CaO4Br2 (Ccce)

This crystal was derived from SrO4Cl2 (Ccce) by replacing Cl by Br, then replacing Sr by Ca.

How was it computed?
VASP relaxed the cell in HSE06+D3, with PBE PAW potentials (O, Ca_sv, Br), a 520 eV cutoff, Gaussian smearing of 0.02 eV, 25% exact exchange screened at 0.2 1/Å, and energies, forces and stresses corrected to twice the k-points along each axis by r2SCAN's change. A copy was also relaxed with r2SCAN+D3(BJ) (our DFT code).

Computing times, on virtual CPUs of a shared AMD EPYC server
Method | k-points | One run
HSE06+D3 (VASP) | 2×2×2 | not given
r2SCAN+D3(BJ) (our DFT code) | 4×4×4 | 26 s on 1 CPU
r2SCAN+rVV10 (VASP) | 4×4×4 | not given
DD-RSH-CAM (our DFT code) | 3×3×2 | 63 s on 1 CPU
One run is the wall time to compute the 14-atom cell from scratch, at fixed geometry with those k-points, plus any analysis of its bands, orbitals and charges, which differs between methods. One run of DD-RSH-CAM (our DFT code) leaves out the run for its permittivity. Semilocal runs correct the energies, forces and stresses of HSE06+D3 (VASP) for a coarse k-mesh, and a single run's time leaves them out.

The formation energy's elemental references include the Br2 molecule. HSE06+D3 (VASP): In tests on layered crystals, this functional mostly had a layer's own lattice within 1%, but put the layers 2 to 3% too far apart. The HSE06+D3 k-mesh is coarse, which can put its gap about 0.1 eV off.

Where are the atoms?
The crystal is orthorhombic (Ccce). Its primitive cell in extended XYZ format, in Å:
14
Lattice="2.9398 -6.7442 0 2.9398 6.7442 0 0 0 5.7968" pbc="T T T"
O 0.981 -1.23 4.831
O 1.959 1.23 3.864
O 4.899 1.23 4.831
O 3.92 -1.23 3.864
O 0.981 1.23 0.966
O 1.959 -1.23 1.933
O 4.899 -1.23 0.966
O 3.92 1.23 1.933
Br 2.94 -2.249 2.898
Br 2.94 -4.496 0
Br 2.94 2.249 2.898
Br 2.94 4.496 0
Ca 0 0 2.898
Ca 2.94 0 0

What does the calculation predict?
Band gap (eV): HSE06+D3 gives 3.68, r2SCAN+D3(BJ) gives 2.22
Formation energy (eV/atom): r2SCAN+D3(BJ) gives −0.943
Volume per atom (Å³): HSE06+D3 gives 16.42, r2SCAN+D3(BJ) gives 15.52

In HSE06+D3 the valence edge is mainly Br p and O p; the conduction edge is mainly O p and Br p. The hybrid DD-RSH-CAM in our DFT code disagrees on the band gap, giving 5.50 eV. Local-orbital PBEsol+D3(BJ) in the program SIESTA disagrees on the band gap, giving 1.15 eV. rMGGAC in the program VASP has no result, as it failed a test of convergence.

What is known of its stability?
At 0 K, HSE06+D3 finds no imaginary vibration at the zone centre.